Relaxed structures: ZrNbSb

One point defect at a time was put into ZrNbSb: Zr vacancy; Nb vacancy; Sb vacancy. The perfect cell has 24 atoms. Its lattice was held, and the atoms relaxed.

A neutral Zr vacancy in ZrNbSb (Pnma), 24-atom cell, relaxed in r2SCAN:
23
Lattice="0 -7.6203 0 7.3742 -3.8101 0 0 3.8101 8.9548" pbc="T T T"
Nb 4.652 -6.668 0.527
Nb 4.598 -2.858 0.579
Sb 1.775 -6.668 1.235
Sb 1.765 -2.858 1.253
Zr 6.912 -8.557 1.482
Zr 6.912 -4.778 1.482
Zr 3.255 -4.751 2.957
Zr 3.255 -0.965 2.957
Sb 5.456 -6.668 3.308
Sb 5.459 -2.858 3.269
Nb 0.892 0.953 3.919
Nb 0.947 -2.858 3.989
Nb 6.53 -8.598 5.025
Nb 6.53 -4.737 5.025
Sb 2.005 -4.878 5.718
Sb 2.005 -0.837 5.718
Zr 4.1 -2.858 5.992
Zr 0.459 -2.858 7.392
Zr 0.372 0.953 7.495
Sb 5.503 -4.85 7.635
Sb 5.503 -0.865 7.635
Nb 2.747 -4.754 8.436
Nb 2.747 -0.961 8.436

A neutral Zr vacancy in ZrNbSb (Pnma), 24-atom cell, relaxed in PBEsol:
23
Lattice="0 -7.5081 0 7.3283 -3.7541 0 0 3.7541 8.889" pbc="T T T"
Nb 4.619 -6.57 0.531
Nb 4.561 -2.816 0.591
Sb 1.761 -6.57 1.212
Sb 1.744 -2.816 1.243
Zr 6.865 -8.435 1.479
Zr 6.865 -4.704 1.479
Zr 3.232 -4.684 2.928
Zr 3.232 -0.947 2.928
Sb 5.419 -6.57 3.29
Sb 5.42 -2.816 3.258
Nb 0.887 0.939 3.873
Nb 0.945 -2.816 3.959
Nb 6.496 -8.465 4.999
Nb 6.496 -4.674 4.999
Sb 2.007 -4.821 5.67
Sb 2.007 -0.81 5.67
Zr 4.074 -2.816 5.956
Zr 0.462 -2.816 7.327
Zr 0.36 0.939 7.434
Sb 5.468 -4.79 7.582
Sb 5.468 -0.841 7.582
Nb 2.734 -4.691 8.365
Nb 2.734 -0.94 8.365

A neutral Nb vacancy in ZrNbSb (Pnma), 24-atom cell, relaxed in r2SCAN:
23
Lattice="0 -7.6203 0 7.3742 -3.8101 0 0 3.8101 8.9548" pbc="T T T"
Nb 4.6 -2.858 0.549
Sb 1.913 -6.668 1.196
Sb 1.741 -2.858 1.229
Zr 6.985 -8.65 1.497
Zr 6.985 -4.686 1.497
Zr 3.246 -4.726 2.986
Zr 3.246 -0.989 2.986
Sb 5.461 -6.668 3.087
Sb 5.479 -2.858 3.254
Nb 0.906 -2.858 3.942
Nb 0.924 0.953 3.897
Nb 6.429 -8.52 5.033
Nb 6.429 -4.815 5.033
Sb 1.892 -4.775 5.72
Sb 1.892 -0.94 5.72
Zr 4.175 -6.668 6.008
Zr 4.095 -2.858 5.954
Zr 0.459 0.953 7.434
Zr 0.375 -2.858 7.45
Sb 5.55 -4.656 7.808
Sb 5.55 -1.059 7.808
Nb 2.777 -4.835 8.406
Nb 2.777 -0.881 8.406

A neutral Nb vacancy in ZrNbSb (Pnma), 24-atom cell, relaxed in PBEsol:
23
Lattice="0 -7.5081 0 7.3283 -3.7541 0 0 3.7541 8.889" pbc="T T T"
Nb 4.572 -2.816 0.549
Sb 1.913 -6.57 1.191
Sb 1.736 -2.816 1.216
Zr 6.949 -8.524 1.488
Zr 6.949 -4.616 1.488
Zr 3.227 -4.655 2.969
Zr 3.227 -0.976 2.969
Sb 5.42 -6.57 3.052
Sb 5.446 -2.816 3.232
Nb 0.89 -2.816 3.902
Nb 0.914 0.939 3.864
Nb 6.388 -8.39 5.002
Nb 6.388 -4.749 5.002
Sb 1.877 -4.704 5.676
Sb 1.877 -0.927 5.676
Zr 4.065 -2.816 5.907
Zr 4.144 -6.57 5.97
Zr 0.362 -2.816 7.398
Zr 0.454 0.939 7.372
Sb 5.516 -4.572 7.759
Sb 5.516 -1.059 7.759
Nb 2.767 -4.758 8.336
Nb 2.767 -0.873 8.336

A neutral Sb vacancy in ZrNbSb (Pnma), 24-atom cell, relaxed in r2SCAN:
23
Lattice="0 -7.6203 0 7.3742 -3.8101 0 0 3.8101 8.9548" pbc="T T T"
Nb 4.629 -2.858 0.532
Nb 4.644 -6.668 0.654
Sb 1.743 -6.668 1.248
Sb 1.843 -2.858 1.265
Zr 6.934 -8.516 1.561
Zr 6.934 -4.82 1.561
Zr 3.322 -4.865 2.974
Zr 3.322 -0.851 2.974
Sb 5.457 -2.858 3.226
Nb 0.881 -2.858 3.904
Nb 0.886 0.953 3.955
Nb 6.405 -8.438 4.925
Nb 6.405 -4.897 4.925
Sb 1.878 -4.749 5.71
Sb 1.878 -0.967 5.71
Zr 4.137 -2.858 5.943
Zr 4.114 -6.668 5.979
Zr 0.402 -2.858 7.453
Zr 0.457 0.953 7.464
Sb 5.594 -4.74 7.702
Sb 5.594 -0.976 7.702
Nb 2.781 -4.735 8.421
Nb 2.781 -0.98 8.421

A neutral Sb vacancy in ZrNbSb (Pnma), 24-atom cell, relaxed in PBEsol:
23
Lattice="0 -7.5081 0 7.3283 -3.7541 0 0 3.7541 8.889" pbc="T T T"
Nb 4.598 -2.816 0.541
Nb 4.614 -6.57 0.656
Sb 1.729 -6.57 1.239
Sb 1.824 -2.816 1.248
Zr 6.884 -8.39 1.553
Zr 6.884 -4.749 1.553
Zr 3.3 -4.787 2.951
Zr 3.3 -0.844 2.951
Sb 5.419 -2.816 3.213
Nb 0.871 -2.816 3.871
Nb 0.871 0.939 3.919
Nb 6.368 -8.302 4.893
Nb 6.368 -4.837 4.893
Sb 1.872 -4.68 5.665
Sb 1.872 -0.951 5.665
Zr 4.09 -6.57 5.937
Zr 4.114 -2.816 5.902
Zr 0.404 -2.816 7.395
Zr 0.449 0.939 7.399
Sb 5.563 -4.67 7.648
Sb 5.563 -0.961 7.648
Nb 2.772 -4.664 8.353
Nb 2.772 -0.967 8.353
